Relaxed structures from a DFT study of La on Hf's site in HfO2 (Pca21)

They can include metastable forms and reference structures, such as a clean host or a free molecule. Learned potentials proposed many of the starting structures, and made any amorphous part.

A periodic cell (Hf31LaO64, charge -1), relaxed in r2SCAN:
96
Lattice="10.4923 0 0 5.2462 -10.0601 0 5.2462 0 -10.1175" pbc="T T T"
Hf 15.904 -8.88 -10.11
La 10.556 -8.807 -10.086
Hf 15.909 -3.85 -10.1
Hf 8.033 -1.156 -10.116
Hf 13.243 -1.214 -10.089
O 11.888 -5.245 -8.867
O 14.537 -4.859 -8.853
O 9.257 -4.843 -8.862
O 11.859 -0.213 -8.854
O 14.531 -9.874 -8.845
O 17.146 -5.228 -8.841
O 19.635 -10.023 -8.73
O 6.714 -0.264 -8.749
O 8.647 -7.277 -8.392
O 16.47 -7.894 -8.293
O 13.848 -7.226 -8.32
O 5.943 -2.885 -8.279
O 11.197 -2.881 -8.306
O 13.826 -2.271 -8.303
O 8.591 -2.197 -8.297
O 11.277 -7.856 -8.008
Hf 18.183 -8.921 -7.587
Hf 10.305 -6.187 -7.554
Hf 15.57 -6.213 -7.59
Hf 7.694 -3.858 -7.588
Hf 12.934 -3.896 -7.582
Hf 10.314 -1.191 -7.597
Hf 12.966 -8.903 -7.534
Hf 5.073 -1.206 -7.545
O 9.083 -9.863 -6.274
O 14.345 -9.896 -6.308
O 6.457 -5.226 -6.325
O 11.7 -5.235 -6.307
O 14.329 -4.855 -6.334
O 9.071 -4.845 -6.324
O 6.453 -0.209 -6.272
O 11.707 -0.201 -6.338
O 7.172 -7.89 -5.782
O 15.04 -7.205 -5.782
O 7.162 -2.859 -5.779
O 12.412 -2.87 -5.766
O 4.532 -2.181 -5.758
O 9.787 -2.185 -5.777
O 9.787 -7.186 -5.749
O 12.466 -7.945 -5.65
Hf 15.916 -8.894 -5.055
Hf 5.423 -3.86 -5.068
Hf 10.664 -8.885 -5.048
Hf 8.044 -6.213 -5.046
Hf 13.288 -6.21 -5.044
Hf 10.663 -3.856 -5.047
Hf 8.041 -1.179 -5.04
Hf 13.281 -1.173 -5.045
O 9.292 -9.877 -3.778
O 14.535 -9.866 -3.8
O 6.669 -5.197 -3.816
O 11.902 -5.217 -3.789
O 9.284 -4.839 -3.799
O 14.515 -4.819 -3.824
O 6.658 -0.201 -3.77
O 11.899 -0.17 -3.835
O 8.594 -7.2 -3.268
O 13.816 -7.188 -3.254
O 5.941 -2.854 -3.254
O 8.577 -2.191 -3.269
O 5.947 -7.875 -3.25
O 11.18 -7.895 -3.221
O 11.182 -2.851 -3.249
O 3.314 -2.151 -3.231
Hf 5.072 -6.154 -2.576
Hf 7.713 -8.895 -2.536
Hf 12.927 -8.885 -2.537
Hf 10.324 -6.197 -2.529
Hf 7.692 -3.857 -2.535
Hf 12.928 -3.827 -2.527
Hf 5.077 -1.165 -2.509
Hf 10.315 -1.17 -2.512
O 14.19 -10.016 -1.339
O 9.1 -9.834 -1.253
O 6.456 -5.182 -1.293
O 11.708 -5.207 -1.27
O 9.087 -4.822 -1.277
O 3.827 -4.695 -1.291
O 1.325 -0.303 -1.345
O 6.413 -0.172 -1.252
O 7.297 -7.799 -0.828
O 4.473 -6.939 -0.832
O 12.448 -7.899 -0.708
O 9.859 -7.154 -0.701
O 1.914 -2.875 -0.678
O 7.144 -2.864 -0.735
O 9.79 -2.179 -0.698
O 4.549 -2.136 -0.693
Hf 8.072 -6.181 -0.006
Hf 13.27 -6.147 -0.035
Hf 5.394 -3.86 -0.013

A periodic cell (Hf31LaO64, charge +1), relaxed in r2SCAN:
96
Lattice="10.4923 0 0 5.2462 -10.0601 0 5.2462 0 -10.1175" pbc="T T T"
Hf 15.876 -8.881 -10.109
Hf 13.362 -6.038 -10.082
Hf 15.897 -3.795 -10.092
Hf 8.033 -1.163 -10.115
Hf 13.196 -1.217 -10.073
La 10.474 -9 -9.972
Hf 18.384 -6.125 -10.037
O 14.531 -9.874 -8.853
O 11.884 -5.226 -8.864
O 9.242 -4.849 -8.856
O 11.827 -0.19 -8.859
O 17.122 -5.2 -8.813
O 14.539 -4.85 -8.839
O 6.72 -0.275 -8.744
O 14.322 -0.016 -8.648
O 8.702 -7.325 -8.495
O 16.497 -7.837 -8.352
O 13.839 -7.225 -8.36
O 5.946 -2.88 -8.261
O 11.196 -2.869 -8.335
O 13.824 -2.305 -8.311
O 8.596 -2.192 -8.313
O 11.274 -7.873 -8
Hf 18.161 -8.929 -7.573
Hf 10.314 -6.196 -7.551
Hf 15.549 -6.216 -7.557
Hf 7.709 -3.831 -7.56
Hf 10.305 -1.196 -7.594
Hf 12.96 -8.891 -7.525
Hf 12.914 -3.882 -7.545
Hf 5.058 -1.243 -7.492
O 14.34 -9.898 -6.316
O 6.45 -5.222 -6.33
O 11.687 -5.245 -6.285
O 9.068 -4.857 -6.318
O 14.31 -4.866 -6.315
O 6.446 -0.205 -6.272
O 11.703 -0.204 -6.347
O 9.069 -9.864 -6.239
O 7.15 -7.879 -5.831
O 9.767 -7.201 -5.769
O 15.02 -7.211 -5.788
O 12.387 -2.87 -5.769
O 7.155 -2.846 -5.78
O 9.778 -2.196 -5.781
O 4.506 -2.19 -5.749
O 12.466 -7.945 -5.628
Hf 15.898 -8.904 -5.079
Hf 8.044 -6.23 -5.062
Hf 5.421 -3.854 -5.085
Hf 10.655 -8.89 -5.05
Hf 13.278 -6.215 -5.007
Hf 10.656 -3.855 -5.027
Hf 8.035 -1.162 -5.043
Hf 13.268 -1.193 -5.043
O 9.265 -9.878 -3.763
O 14.53 -9.85 -3.802
O 6.667 -5.186 -3.848
O 11.91 -5.224 -3.754
O 9.273 -4.848 -3.79
O 14.518 -4.779 -3.806
O 6.64 -0.199 -3.775
O 11.88 -0.192 -3.848
O 5.998 -7.873 -3.345
O 8.573 -7.212 -3.264
O 5.955 -2.83 -3.291
O 8.602 -2.163 -3.279
O 11.182 -7.874 -3.225
O 13.9 -7.191 -3.194
O 11.203 -2.876 -3.211
O 3.298 -2.169 -3.223
Hf 5.187 -6.116 -2.687
Hf 7.695 -8.954 -2.622
Hf 12.918 -8.88 -2.561
Hf 7.703 -3.815 -2.56
Hf 10.301 -6.196 -2.529
Hf 12.944 -3.866 -2.491
Hf 5.069 -1.181 -2.522
Hf 10.305 -1.174 -2.522
O 6.496 -5.02 -1.361
O 1.322 -0.273 -1.352
O 14.147 -10.02 -1.338
O 3.85 -5.076 -1.257
O 9.103 -4.752 -1.259
O 6.359 -0.14 -1.254
O 9.032 -9.799 -1.23
O 11.654 -5.217 -1.227
O 6.944 -7.558 -0.895
O 5.532 -7.034 -0.852
O 7.132 -2.809 -0.756
O 4.504 -2.21 -0.757
O 12.518 -7.865 -0.731
O 9.698 -7.196 -0.736
O 1.952 -2.923 -0.66
O 9.818 -2.112 -0.667
Hf 5.401 -3.863 -0.005

A periodic cell (Hf31LaO64, atomic moments summing to 0.9 μB), relaxed in r2SCAN:
96
Lattice="10.4923 0 0 5.2462 -10.0601 0 5.2462 0 -10.1175" pbc="T T T"
Hf 15.907 -8.891 -10.111
La 10.556 -8.784 -10.077
Hf 15.898 -3.847 -10.105
Hf 13.245 -1.213 -10.101
O 14.531 -9.875 -8.853
O 11.888 -5.243 -8.866
O 9.248 -4.834 -8.854
O 11.864 -0.211 -8.857
O 17.137 -5.223 -8.833
O 14.536 -4.857 -8.849
O 6.707 -0.25 -8.77
O 19.645 -10.021 -8.74
O 8.647 -7.28 -8.396
O 16.472 -7.892 -8.298
O 13.848 -7.222 -8.313
O 5.943 -2.882 -8.284
O 11.189 -2.875 -8.306
O 13.821 -2.267 -8.305
O 8.578 -2.183 -8.304
O 11.274 -7.853 -8.009
Hf 18.181 -8.921 -7.582
Hf 15.567 -6.217 -7.58
Hf 7.69 -3.862 -7.578
Hf 12.934 -3.899 -7.573
Hf 10.318 -1.178 -7.593
Hf 12.967 -8.891 -7.532
Hf 10.303 -6.183 -7.548
Hf 5.07 -1.208 -7.541
O 9.082 -9.865 -6.281
O 14.348 -9.889 -6.312
O 6.456 -5.223 -6.326
O 11.699 -5.232 -6.306
O 14.326 -4.857 -6.328
O 9.071 -4.845 -6.32
O 6.458 -0.208 -6.289
O 11.707 -0.199 -6.338
O 7.167 -7.89 -5.778
O 15.044 -7.199 -5.766
O 7.157 -2.855 -5.782
O 12.407 -2.869 -5.765
O 4.526 -2.179 -5.761
O 9.783 -2.182 -5.784
O 9.787 -7.188 -5.748
O 12.468 -7.946 -5.647
Hf 10.663 -8.888 -5.052
Hf 15.914 -8.898 -5.057
Hf 5.421 -3.853 -5.072
Hf 8.048 -6.216 -5.048
Hf 13.285 -6.214 -5.039
Hf 10.656 -3.852 -5.049
Hf 8.043 -1.179 -5.045
Hf 13.276 -1.172 -5.047
O 9.288 -9.878 -3.784
O 14.529 -9.863 -3.801
O 6.663 -5.204 -3.819
O 11.897 -5.22 -3.788
O 9.278 -4.839 -3.797
O 14.512 -4.814 -3.817
O 6.652 -0.208 -3.78
O 11.895 -0.17 -3.83
O 8.587 -7.2 -3.264
O 5.946 -2.859 -3.257
O 8.582 -2.19 -3.27
O 5.945 -7.886 -3.225
O 11.18 -7.898 -3.222
O 13.827 -7.185 -3.234
O 11.184 -2.857 -3.245
O 3.316 -2.158 -3.235
Hf 12.922 -8.892 -2.554
Hf 5.097 -6.149 -2.615
Hf 7.722 -8.901 -2.536
Hf 10.321 -6.2 -2.536
Hf 7.699 -3.858 -2.537
Hf 12.92 -3.831 -2.538
Hf 5.081 -1.166 -2.519
Hf 10.316 -1.166 -2.516
O 14.201 -10.001 -1.341
O 9.108 -9.848 -1.259
O 6.462 -5.188 -1.299
O 11.704 -5.214 -1.266
O 9.09 -4.826 -1.274
O 3.828 -4.728 -1.273
O 1.324 -0.303 -1.339
O 6.421 -0.18 -1.255
O 7.306 -7.815 -0.808
O 4.504 -6.875 -0.796
O 12.466 -7.901 -0.709
O 9.856 -7.165 -0.702
O 1.922 -2.89 -0.684
O 7.147 -2.87 -0.732
O 4.54 -2.167 -0.712
O 9.793 -2.173 -0.699
Hf 8.077 -6.177 -0.001
Hf 13.229 -6.151 -0.004
Hf 5.409 -3.868 -0.004
Hf 2.79 -1.155 -0.016

A periodic cell (Hf63LaO128, charge -1), relaxed in r2SCAN:
192
Lattice="0 10.0601 10.1175 0 10.0601 -10.1175 -10.4923 10.0601 0" pbc="T T T"
O -6.449 15.274 -8.852
O -3.841 14.915 -8.835
O -1.345 10.105 -8.73
O -9.015 19.865 -8.743
O -1.844 12.852 -8.388
O -7.133 17.919 -8.298
Hf -2.799 11.212 -7.581
Hf -5.41 13.919 -7.584
Hf -8.033 16.261 -7.584
Hf -0.166 8.856 -7.54
O -1.408 10.265 -6.27
O -4.037 14.906 -6.315
O -6.654 15.277 -6.323
O -9.282 19.92 -6.264
O -0.711 7.885 -5.75
O -3.32 12.24 -5.775
O -5.94 12.915 -5.788
O -8.57 17.265 -5.773
O -3.33 17.268 -5.772
O -5.954 17.946 -5.761
O -0.705 12.947 -5.723
O -8.514 22.249 -5.635
Hf -5.066 11.24 -5.051
Hf -7.68 13.914 -5.057
Hf -10.308 16.264 -5.064
Hf -2.45 8.894 -5.037
Hf -2.453 13.915 -5.033
Hf -5.074 16.27 -5.048
Hf -7.703 18.948 -5.033
Hf -10.314 21.305 -5.037
O -1.225 5.244 -3.823
O -3.825 9.885 -3.79
O -6.443 10.243 -3.796
O -1.199 10.258 -3.767
O -9.063 14.922 -3.814
O -3.83 14.909 -3.789
O -6.45 15.287 -3.792
O -1.203 15.276 -3.787
O -9.078 19.931 -3.76
O -3.831 19.928 -3.79
O -6.455 20.318 -3.78
O -9.072 24.97 -3.776
O -7.127 12.911 -3.286
O -1.905 17.919 -3.275
O -1.921 7.916 -3.224
O -4.527 12.24 -3.248
O -1.924 12.93 -3.221
O -9.794 17.269 -3.248
O -4.542 17.268 -3.24
O -7.171 17.958 -3.232
O -9.798 22.292 -3.203
O -7.163 23.002 -3.206
Hf -0.179 3.906 -2.579
Hf -2.812 6.238 -2.539
Hf -5.416 8.903 -2.514
Hf -0.163 8.897 -2.508
Hf -8.024 11.231 -2.536
Hf -2.786 11.236 -2.513
Hf -5.408 13.918 -2.525
Hf -0.17 13.924 -2.511
Hf -8.047 16.271 -2.522
Hf -2.792 16.259 -2.528
Hf -5.427 18.95 -2.513
Hf -8.044 21.305 -2.515
O -1.427 5.379 -1.281
O -4.026 9.881 -1.262
O -6.616 10.285 -1.256
O -1.409 10.265 -1.252
O -4.027 14.902 -1.266
O -9.288 14.951 -1.29
O -6.651 15.296 -1.269
O -1.413 15.281 -1.262
O -9.285 19.948 -1.251
O -4.096 19.95 -1.255
O -1.548 20.168 -1.331
O -6.682 20.312 -1.255
O -9.282 24.958 -1.255
O -0.789 3.113 -0.842
O -8.446 12.33 -0.831
O -3.35 7.233 -0.716
O -5.959 7.897 -0.723
O -0.688 7.934 -0.68
O -3.309 12.226 -0.705
O -0.698 12.926 -0.703
O -5.885 12.963 -0.697
O -3.341 17.247 -0.729
O -8.582 17.281 -0.717
O -5.956 17.948 -0.703
O -0.693 17.937 -0.696
O -8.568 22.296 -0.697
O -3.312 22.298 -0.716
O -5.94 22.989 -0.708
O -8.553 27.286 -0.667
Hf -2.467 3.924 -0.025
Hf -5.082 6.226 0.015
Hf -7.7 8.905 0.009
Hf -2.447 8.899 0.01
Hf -5.069 11.245 0.011
La -10.417 11.327 0.044
Hf -7.671 13.942 0.002
Hf -2.445 13.916 0.008
Hf -10.333 16.273 -0.004
Hf -5.075 16.259 0.005
Hf -2.489 18.901 0.036
Hf -7.704 18.954 0.009
Hf -10.32 21.3 0.012
Hf -5.08 21.301 0.012
Hf -7.691 23.98 0.009
Hf -10.316 26.319 0.023
O -1.235 5.233 1.265
O -3.825 9.876 1.269
O -6.434 10.241 1.276
O -1.204 10.256 1.273
O -9.091 14.895 1.26
O -3.838 14.892 1.263
O -1.2 15.245 1.26
O -6.453 15.295 1.277
O -9.082 19.931 1.267
O -3.881 19.916 1.268
O -6.468 20.317 1.271
O -9.067 24.949 1.272
O -4.533 7.21 1.815
O -1.922 7.897 1.822
O -4.534 12.23 1.831
O -7.143 12.907 1.801
O -1.917 12.911 1.82
O -9.791 17.257 1.826
O -4.543 17.262 1.811
O -1.901 17.85 1.813
O -7.174 17.951 1.822
O -9.783 22.289 1.819
O -4.52 22.299 1.816
O -7.154 22.976 1.815
O -9.789 27.293 1.844
O -9.71 12.275 2.122
Hf -2.8 6.215 2.542
Hf -5.418 8.884 2.541
Hf -0.171 8.888 2.532
Hf -2.794 11.23 2.539
Hf -5.427 13.909 2.536
Hf -0.167 13.911 2.537
Hf -2.804 16.235 2.544
Hf -8.049 16.262 2.539
Hf -5.43 18.944 2.533
Hf -8.042 21.294 2.535
Hf -0.186 3.887 2.578
Hf -8.02 11.23 2.594
O -1.424 5.224 3.806
O -4.033 9.868 3.8
O -6.642 10.233 3.82
O -1.411 10.245 3.796
O -9.278 14.907 3.816
O -4.048 14.893 3.802
O -6.664 15.277 3.8
O -1.411 15.272 3.785
O -9.284 19.937 3.782
O -4.037 19.931 3.798
O -6.66 20.311 3.798
O -9.281 24.959 3.792
O -0.699 7.885 4.34
O -3.329 12.226 4.347
O -5.949 12.914 4.346
O -0.704 12.922 4.342
O -8.574 17.266 4.349
O -5.953 17.947 4.341
O -8.57 22.298 4.339
O -3.325 17.26 4.355
Hf -2.44 8.886 5.068
Hf -5.072 11.228 5.065
Hf -7.69 13.922 5.092
Hf -2.459 13.914 5.057
Hf -10.315 16.273 5.084
Hf -5.077 16.267 5.063
Hf -7.698 18.95 5.066
Hf -10.319 21.294 5.065
O -1.201 10.249 6.319
O -3.838 14.907 6.327
O -6.45 15.287 6.333
O -9.081 19.953 6.285
O -1.928 12.917 6.834
O -4.556 12.237 6.87
O -9.782 17.26 6.885
O -4.555 17.283 6.863
O -7.17 17.956 6.879
O -9.79 22.306 6.876
Hf -0.172 8.881 7.607
Hf -2.817 11.237 7.585
Hf -5.416 13.925 7.6
Hf -8.038 16.276 7.618
O -9.161 19.816 8.784
O -4.037 14.923 8.859
O -6.652 15.283 8.859

A periodic cell (Hf63LaO128, charge +1), relaxed in r2SCAN:
192
Lattice="0 10.0601 10.1175 0 10.0601 -10.1175 -10.4923 10.0601 0" pbc="T T T"
O -3.859 14.939 -8.81
O -6.445 15.276 -8.848
O -1.405 10.044 -8.652
O -9.018 19.859 -8.743
O -1.786 12.809 -8.477
O -7.129 17.916 -8.328
Hf -2.812 11.2 -7.554
Hf -5.428 13.924 -7.571
Hf -8.025 16.261 -7.594
Hf -0.176 8.806 -7.49
O -4.043 14.916 -6.313
O -6.659 15.275 -6.32
O -9.289 19.929 -6.271
O -1.421 10.262 -6.235
O -3.341 12.25 -5.792
O -5.946 12.912 -5.793
O -0.725 12.937 -5.757
O -8.573 17.285 -5.796
O -3.332 17.274 -5.765
O -5.96 17.948 -5.773
O -0.728 7.881 -5.739
O -8.524 22.26 -5.645
Hf -5.071 11.242 -5.051
Hf -7.683 13.896 -5.079
Hf -10.295 16.276 -5.091
Hf -2.465 8.887 -5.01
Hf -2.461 13.918 -5.035
Hf -5.082 16.279 -5.045
Hf -7.702 18.972 -5.042
Hf -10.326 21.304 -5.034
O -1.204 5.286 -3.809
O -3.847 9.884 -3.786
O -6.472 10.248 -3.805
O -1.208 10.25 -3.752
O -9.054 14.935 -3.85
O -3.847 14.902 -3.792
O -6.462 15.286 -3.79
O -1.215 15.269 -3.793
O -9.081 19.945 -3.772
O -3.828 19.926 -3.796
O -6.448 20.347 -3.789
O -9.074 24.972 -3.786
O -7.15 12.904 -3.285
O -9.766 17.293 -3.291
O -1.905 17.911 -3.279
O -1.93 7.894 -3.216
O -4.545 12.238 -3.25
O -1.935 12.92 -3.234
O -4.548 17.27 -3.238
O -7.152 18.01 -3.242
O -9.801 22.303 -3.215
O -7.152 23.008 -3.205
Hf -0.048 3.948 -2.696
Hf -8.042 11.169 -2.639
Hf -2.779 6.2 -2.497
Hf -5.419 8.888 -2.528
Hf -0.165 8.893 -2.521
Hf -2.796 11.238 -2.505
Hf -5.429 13.915 -2.535
Hf -0.177 13.921 -2.512
Hf -2.802 16.244 -2.545
Hf -8.02 16.333 -2.543
Hf -5.414 18.977 -2.521
Hf -8.049 21.311 -2.526
O -9.233 15.125 -1.363
O -1.392 4.983 -1.263
O -4.053 9.869 -1.258
O -6.673 10.324 -1.261
O -4.042 14.878 -1.26
O -1.423 15.288 -1.262
O -6.613 15.353 -1.265
O -9.303 19.957 -1.26
O -4.087 19.984 -1.257
O -1.569 20.135 -1.329
O -6.677 20.334 -1.265
O -9.291 24.962 -1.261
O -1.43 10.238 -1.244
O -8.795 12.576 -0.892
O -10.198 13.099 -0.85
O -3.311 7.174 -0.689
O -0.734 7.838 -0.748
O -5.951 7.923 -0.732
O -3.369 12.241 -0.714
O -6.062 12.917 -0.73
O -0.725 12.912 -0.72
O -3.337 17.238 -0.75
O -8.564 17.341 -0.711
O -5.932 17.981 -0.7
O -0.687 17.957 -0.672
O -8.566 22.304 -0.703
O -3.147 22.313 -0.73
O -5.898 22.994 -0.705
O -8.563 27.306 -0.682
Hf -5.114 6.252 0.019
Hf -7.703 8.903 0.003
Hf -2.461 8.894 0.013
Hf -5.093 11.242 0.011
Hf -2.453 13.916 0.008
Hf -7.622 14.089 0.041
Hf -10.302 16.285 0.005
Hf -5.054 16.287 -0.008
Hf -7.692 18.986 0.002
Hf -10.324 21.302 0.007
Hf -5.072 21.298 0.012
Hf -7.689 23.98 0.005
Hf -10.323 26.314 0.022
La -0.019 1.079 0.147
Hf -2.587 3.947 0.091
Hf -2.518 18.866 0.05
O -1.245 5.23 1.26
O -3.835 9.883 1.258
O -6.448 10.248 1.27
O -1.207 10.245 1.262
O -9.085 14.925 1.258
O -3.848 14.891 1.274
O -1.201 15.231 1.26
O -6.454 15.323 1.278
O -9.079 19.938 1.256
O -3.891 19.926 1.272
O -6.448 20.342 1.264
O -9.061 24.951 1.259
O -4.53 7.224 1.813
O -1.917 7.904 1.816
O -4.547 12.235 1.825
O -7.151 12.932 1.769
O -1.92 12.902 1.814
O -9.789 17.265 1.811
O -4.53 17.273 1.796
O -1.9 17.809 1.806
O -7.171 17.975 1.837
O -9.784 22.29 1.812
O -4.467 22.348 1.774
O -7.142 22.976 1.809
O -9.791 27.282 1.852
O -9.705 12.272 2.101
Hf -5.425 8.893 2.539
Hf -0.167 8.896 2.525
Hf -2.798 11.23 2.533
Hf -0.165 13.908 2.532
Hf -5.424 18.946 2.527
Hf -8.037 21.294 2.52
Hf -0.176 3.881 2.578
Hf -2.794 6.253 2.568
Hf -8.018 11.252 2.602
Hf -5.421 13.909 2.557
Hf -2.807 16.217 2.557
Hf -8.047 16.294 2.566
O -1.426 5.22 3.801
O -4.031 9.874 3.794
O -6.642 10.241 3.812
O -1.406 10.25 3.787
O -9.284 14.91 3.806
O -4.043 14.881 3.829
O -6.661 15.278 3.8
O -1.411 15.264 3.797
O -9.272 19.926 3.766
O -4.039 19.938 3.799
O -6.652 20.308 3.79
O -9.274 24.959 3.777
O -0.704 7.882 4.329
O -5.952 12.908 4.337
O -5.944 17.94 4.344
O -8.565 22.288 4.307
O -3.312 12.229 4.36
O -0.697 12.931 4.352
O -8.581 17.261 4.35
O -3.33 17.262 4.353
Hf -7.687 18.932 5.036
Hf -10.319 21.286 5.028
Hf -2.438 8.891 5.065
Hf -5.066 11.23 5.064
Hf -7.691 13.923 5.093
Hf -2.441 13.907 5.082
Hf -10.328 16.268 5.083
Hf -5.061 16.266 5.079
O -1.193 10.247 6.317
O -6.441 15.287 6.333
O -9.083 19.923 6.259
O -3.806 14.906 6.361
O -9.735 22.304 6.779
O -4.514 12.255 6.869
O -1.827 12.917 6.893
O -9.791 17.256 6.885
O -4.52 17.266 6.895
O -7.162 17.952 6.869
Hf -0.188 8.861 7.606
Hf -2.79 11.234 7.559
Hf -5.413 13.927 7.601
Hf -8.047 16.272 7.612
O -9.172 19.872 8.765
O -4.066 14.931 8.892
O -6.664 15.291 8.861

A periodic cell (Hf31LaO64, charge +1), relaxed in r2SCAN:
96
Lattice="10.4923 0 0 5.2462 -10.0601 0 5.2462 0 -10.1175" pbc="T T T"
Hf 13.184 -1.262 -10.076
Hf 13.404 -6.018 -9.972
O 12.291 -7.781 -9.607
O 14.516 -9.836 -8.868
O 9.254 -4.794 -8.864
O 11.836 -0.185 -8.885
O 11.884 -5.164 -8.824
O 17.167 -5.205 -8.833
O 14.56 -4.807 -8.839
O 6.652 -0.265 -8.802
O 19.593 -10.019 -8.747
O 11.441 -7.721 -8.373
O 8.703 -7.273 -8.403
O 11.212 -2.832 -8.353
O 16.501 -7.862 -8.316
O 5.952 -2.88 -8.292
O 13.82 -2.251 -8.295
O 8.577 -2.147 -8.302
O 13.931 -7.098 -8.064
Hf 13.039 -8.918 -7.61
Hf 18.181 -8.91 -7.593
Hf 10.269 -6.063 -7.58
Hf 7.69 -3.809 -7.583
Hf 5.089 -1.194 -7.582
Hf 10.323 -1.182 -7.617
Hf 15.643 -6.192 -7.527
Hf 12.938 -3.854 -7.53
O 11.725 -0.195 -6.376
O 9.115 -9.861 -6.31
O 14.37 -9.85 -6.33
O 6.512 -5.21 -6.291
O 11.69 -5.214 -6.307
O 9.091 -4.83 -6.332
O 14.357 -4.825 -6.315
O 6.488 -0.171 -6.341
O 9.797 -7.216 -5.868
O 12.423 -7.904 -5.781
O 12.401 -2.875 -5.761
O 7.157 -2.843 -5.779
O 4.556 -2.179 -5.778
O 9.8 -2.176 -5.804
O 7.185 -7.916 -5.744
O 15.122 -7.162 -5.661
Hf 10.683 -8.89 -5.097
Hf 15.909 -8.915 -5.055
Hf 8.055 -6.228 -5.053
Hf 13.299 -6.218 -5.073
Hf 5.422 -3.865 -5.056
Hf 8.059 -1.178 -5.073
Hf 13.312 -1.199 -5.113
Hf 10.655 -3.855 -5.034
O 11.898 -0.237 -3.906
O 9.293 -9.91 -3.831
O 14.541 -9.893 -3.814
O 6.664 -5.237 -3.805
O 11.904 -5.243 -3.795
O 9.288 -4.902 -3.804
O 14.508 -4.827 -3.816
O 6.652 -0.219 -3.816
O 11.155 -7.901 -3.265
O 8.568 -7.246 -3.254
O 13.821 -7.228 -3.278
O 3.311 -2.163 -3.262
O 8.591 -2.247 -3.318
O 5.944 -2.892 -3.229
O 11.176 -2.892 -3.238
O 5.985 -7.951 -3.082
Hf 7.76 -9.053 -2.717
Hf 12.879 -8.899 -2.576
Hf 5.065 -6.182 -2.581
Hf 7.704 -3.904 -2.55
Hf 12.946 -3.854 -2.557
Hf 10.309 -6.212 -2.522
Hf 5.073 -1.209 -2.528
Hf 10.286 -1.228 -2.541
O 1.329 -0.234 -1.411
O 8.826 -0.051 -1.407
O 9.035 -9.8 -1.274
O 6.535 -5.301 -1.255
O 11.711 -5.238 -1.263
O 9.145 -4.777 -1.27
O 3.851 -4.699 -1.293
O 6.348 -0.169 -1.277
O 4.475 -6.938 -0.82
O 7.145 -2.909 -0.767
O 12.397 -7.875 -0.744
O 9.626 -7.221 -0.698
O 1.92 -2.857 -0.72
O 4.544 -2.123 -0.7
O 9.807 -2.136 -0.675
La 5.122 -8.928 -0.118
Hf 10.658 -8.88 -0.011
Hf 13.269 -6.141 -0.035
Hf 5.403 -3.856 -0.038
Hf 10.707 -3.817 -0.006
Hf 2.76 -1.146 -0.015

A periodic cell (Hf31LaO64, charge +1), relaxed in HSE06:
96
Lattice="10.4923 0 0 5.2462 -10.0601 0 5.2462 0 -10.1175" pbc="T T T"
Hf 15.875 -8.88 -10.112
Hf 13.357 -6.042 -10.085
Hf 15.895 -3.796 -10.094
Hf 8.032 -1.162 -10.114
Hf 13.192 -1.218 -10.078
La 10.48 -8.995 -9.973
Hf 18.381 -6.126 -10.038
O 14.522 -9.87 -8.853
O 11.878 -5.227 -8.862
O 9.235 -4.851 -8.856
O 11.821 -0.191 -8.858
O 17.114 -5.203 -8.813
O 14.53 -4.846 -8.837
O 6.707 -0.279 -8.744
O 14.318 -0.013 -8.656
O 8.709 -7.326 -8.5
O 16.498 -7.84 -8.354
O 13.838 -7.219 -8.361
O 5.944 -2.888 -8.259
O 11.195 -2.874 -8.331
O 13.825 -2.296 -8.311
O 8.596 -2.186 -8.312
O 11.272 -7.881 -8.007
Hf 18.162 -8.924 -7.573
Hf 10.318 -6.198 -7.556
Hf 15.55 -6.216 -7.558
Hf 7.712 -3.832 -7.561
Hf 10.307 -1.194 -7.593
Hf 12.963 -8.892 -7.527
Hf 12.915 -3.88 -7.547
Hf 5.061 -1.241 -7.496
O 14.35 -9.897 -6.316
O 6.459 -5.224 -6.33
O 11.696 -5.248 -6.285
O 9.077 -4.854 -6.318
O 14.319 -4.863 -6.313
O 6.455 -0.207 -6.275
O 11.712 -0.205 -6.344
O 9.079 -9.864 -6.246
O 7.15 -7.88 -5.829
O 9.767 -7.197 -5.77
O 15.02 -7.204 -5.785
O 7.157 -2.851 -5.779
O 12.389 -2.875 -5.767
O 9.779 -2.191 -5.779
O 4.506 -2.185 -5.747
O 12.469 -7.952 -5.63
Hf 10.655 -8.89 -5.052
Hf 15.896 -8.903 -5.081
Hf 8.042 -6.226 -5.064
Hf 5.419 -3.854 -5.087
Hf 13.275 -6.215 -5.01
Hf 10.653 -3.857 -5.028
Hf 8.035 -1.162 -5.045
Hf 13.265 -1.19 -5.045
O 9.255 -9.876 -3.767
O 14.521 -9.847 -3.801
O 6.659 -5.187 -3.847
O 11.902 -5.225 -3.754
O 9.263 -4.846 -3.79
O 14.51 -4.781 -3.804
O 6.629 -0.203 -3.778
O 11.871 -0.193 -3.842
O 5.995 -7.876 -3.341
O 8.569 -7.206 -3.261
O 5.953 -2.836 -3.289
O 8.6 -2.156 -3.276
O 11.179 -7.879 -3.224
O 13.898 -7.185 -3.189
O 11.201 -2.883 -3.208
O 3.297 -2.164 -3.223
Hf 5.186 -6.118 -2.682
Hf 7.696 -8.95 -2.618
Hf 12.918 -8.882 -2.565
Hf 7.704 -3.814 -2.562
Hf 10.3 -6.196 -2.531
Hf 12.946 -3.868 -2.491
Hf 5.068 -1.179 -2.524
Hf 10.308 -1.175 -2.526
O 6.503 -5.028 -1.357
O 14.158 -10.015 -1.336
O 3.856 -5.072 -1.254
O 9.109 -4.753 -1.258
O 1.323 -0.264 -1.346
O 6.372 -0.141 -1.255
O 9.041 -9.801 -1.234
O 11.661 -5.218 -1.229
O 6.923 -7.56 -0.885
O 5.556 -7.044 -0.845
O 7.132 -2.818 -0.755
O 4.505 -2.205 -0.756
O 12.52 -7.872 -0.728
O 9.702 -7.192 -0.736
O 1.954 -2.927 -0.656
O 9.819 -2.105 -0.666
Hf 5.398 -3.864 -0.005
